BaPdAuGa (R3m)

This crystal was derived from BaPdCuGa (R3m) by replacing Cu by Au.

We optimised the atoms and lattice with plane-wave r2SCAN in our DFT code, keeping the symmetry. For comparison we relaxed it with the hybrid HSE06 (our DFT code), PBEsol (our DFT code) and the machine-learned potential SevenNet-0.

Computing times, on virtual CPUs of a shared AMD EPYC server
Method | k-points | One run
r2SCAN (our DFT code) | 9×9×9 | 76 s on 1 CPU
r2SCAN (GPAW) | 9×9×9 | not given
PBEsol (our DFT code) | 9×9×9 | 47 s on 1 CPU
r2SCAN+SOC (VASP) | 9×9×9 | not given
TPSS (VASP) | 9×9×9 | not given
HSE06 (our DFT code) | 7×7×7 | 56 s on 4 CPUs
SevenNet-0 | n/a | under 1 s on 1 CPU
One run is the wall time to compute the 4-atom cell from scratch, at fixed geometry with those k-points, plus any analysis of its bands, orbitals and charges, which differs between methods.

The Fermi velocity is from interpolated bands, which at times puts it 10 to 20% too low. HSE06 tends to make a metal's bands too wide and its moments too large, so a GGA is often nearer to measurement. The density of states is a broadened average over interpolated bands, and can be 20% or more from the value at the Fermi level itself.

Property | r2SCAN | HSE06 | PBEsol | SevenNet-0
Formation energy (eV/atom) | −0.675 | −0.698 | −0.618 | −0.691
Volume per atom (Å³) | 24.70 | 24.99 | 23.90 | 25.26
Bulk modulus (GPa) | 60 | 56 | 60 | 57
Density of states at E_F (states/eV per atom) | 0.51 | 0.43 | 0.53 | n/a
Shear modulus (GPa) | 21 | 20 | 22 | 18
Debye temperature from elasticity (K) | 180 | 175 | 183 | 167
Highest phonon at Γ (cm⁻¹) | n/a | 170 | 186 | 148
Mean Fermi velocity (10⁵ m/s) | 6.2 | 7.2 | 5.8 | n/a

It has no band gap in r2SCAN. It has none in HSE06 either.

At 0 K, PBEsol finds no imaginary vibration at the zone centre.

data_BaPdAuGa
_symmetry_space_group_name_H-M 'R3m'
_symmetry_Int_Tables_number 160
_cell_length_a 4.484
_cell_length_b 4.484
_cell_length_c 17.019
_cell_angle_alpha 90
_cell_angle_beta 90
_cell_angle_gamma 120
loop_
_atom_site_label
_atom_site_fract_x
_atom_site_fract_y
_atom_site_fract_z
Au1 0 0 0.8009
Ga1 0 0 0.51
Pd1 0 0 0.1971
Ba1 0 0 0.9996